GeSn2S3Se3 (P3m1)

GeSn2S3Se3 was modelled from TiSn2S3Se3 (P3m1; itself made from SnS2 by substitution) by replacing Ti by Ge.

Method
The geometry is from PBE+D3(BJ) (420 eV cutoff) under symmetry constraints.

Computing times, on virtual CPUs of a shared Intel Xeon (Granite Rapids) server
Method | k-points | One run
PBE+D3(BJ) | 10×10×2 | 93 s on 1 CPU
One run is the wall time to compute the 9-atom cell from scratch, at fixed geometry with those k-points, plus any analysis of its bands, orbitals and charges, which differs between methods.

The formation energy's elemental references include the S8 molecule.

Properties
Property | PBE+D3(BJ)
Band gap (eV) | 0.21
Formation energy (eV/atom) | −0.355
Volume per atom (Å³) | 22.93

Structure
data_GeSn2S3Se3
_symmetry_space_group_name_H-M 'P3m1'
_symmetry_Int_Tables_number 156
_cell_length_a 3.677
_cell_length_b 3.677
_cell_length_c 17.631
_cell_angle_alpha 90
_cell_angle_beta 90
_cell_angle_gamma 120
loop_
_atom_site_label
_atom_site_fract_x
_atom_site_fract_y
_atom_site_fract_z
S1 0.3333 0.6667 0.086
S2 0.3333 0.6667 0.4281
S3 0.6667 0.3333 0.5818
Ge1 0 0 0.6575
Se1 0.6667 0.3333 0.2509
Se2 0.3333 0.6667 0.7415
Se3 0.6667 0.3333 0.9086
Sn1 0 0 0.0017
Sn2 0 0 0.344

Sn has 3 S at 2.59 and 3 Se at 2.68 Å; Ge has 3 S at 2.51 and 3 Se at 2.59 Å.